Relaxed structures: Ga2AlN3

In Ga2AlN3, every N atom was replaced by P or As. Each began in the structure of Ga2AlN3, and the atoms and the lattice relaxed within its symmetry.

Ga2AlN3 (P3m1), relaxed in PBEsol (GPAW):
{"group": "P3m1", "cell": {"a": 3.184, "c": 7.803}, "sites": [["Al", "1a", 0, 0, 0.6671], ["Ga", "1b", "1/3", "2/3", 0.9964], ["Ga", "1c", "2/3", "1/3", 0.3362], ["N", "1a", 0, 0, 0.4249], ["N", "1b", "1/3", "2/3", 0.7417], ["N", "1c", "2/3", "1/3", 0.0837]]}

Ga2AlN3 (P3m1), relaxed in r2SCAN+D4 (VASP):
{"group": "P3m1", "cell": {"a": 3.145, "c": 7.703}, "sites": [["Al", "1a", 0, 0, 0.6669], ["Ga", "1b", "1/3", "2/3", 0.9973], ["Ga", "1c", "2/3", "1/3", 0.3359], ["N", "1a", 0, 0, 0.4232], ["N", "1b", "1/3", "2/3", 0.7431], ["N", "1c", "2/3", "1/3", 0.0837]]}

Ga2AlP3 (P3m1), relaxed in LDA (VASP):
{"group": "P3m1", "cell": {"a": 3.828, "c": 9.375}, "sites": [["Al", "1a", 0, 0, 0.6668], ["Ga", "1b", "1/3", "2/3", 0.0008], ["Ga", "1c", "2/3", "1/3", 0.3325], ["P", "1a", 0, 0, 0.4156], ["P", "1b", "1/3", "2/3", 0.7509], ["P", "1c", "2/3", "1/3", 0.0834]]}

Ga2AlP3 (P3m1), relaxed in PBEsol (GPAW):
{"group": "P3m1", "cell": {"a": 3.877, "c": 9.492}, "sites": [["Al", "1a", 0, 0, 0.6671], ["Ga", "1b", "1/3", "2/3", 0.9998], ["Ga", "1c", "2/3", "1/3", "1/3"], ["P", "1a", 0, 0, 0.4175], ["P", "1b", "1/3", "2/3", 0.7489], ["P", "1c", "2/3", "1/3", 0.0833]]}

Ga2AlP3 (P3m1), relaxed in r2SCAN+D4 (VASP):
{"group": "P3m1", "cell": {"a": 3.847, "c": 9.42}, "sites": [["Al", "1a", 0, 0, 0.667], ["Ga", "1b", "1/3", "2/3", 0.0003], ["Ga", "1c", "2/3", "1/3", 0.3328], ["P", "1a", 0, 0, 0.4166], ["P", "1b", "1/3", "2/3", 0.7499], ["P", "1c", "2/3", "1/3", 0.0833]]}

Ga2AlAs3 (P3m1), relaxed in LDA (VASP):
{"group": "P3m1", "cell": {"a": 3.978, "c": 9.74}, "sites": [["Al", "1a", 0, 0, 0.6671], ["As", "1a", 0, 0, 0.416], ["As", "1b", "1/3", "2/3", 0.7505], ["As", "1c", "2/3", "1/3", 0.0833], ["Ga", "1b", "1/3", "2/3", 0.0005], ["Ga", "1c", "2/3", "1/3", 0.3326]]}

Ga2AlAs3 (P3m1), relaxed in r2SCAN+D4 (VASP):
{"group": "P3m1", "cell": {"a": 3.996, "c": 9.783}, "sites": [["Al", "1a", 0, 0, 0.6672], ["As", "1a", 0, 0, 0.4169], ["As", "1b", "1/3", "2/3", 0.7494], ["As", "1c", "2/3", "1/3", 0.0833], ["Ga", "1b", "1/3", "2/3", 0.9999], ["Ga", "1c", "2/3", "1/3", 0.3332]]}
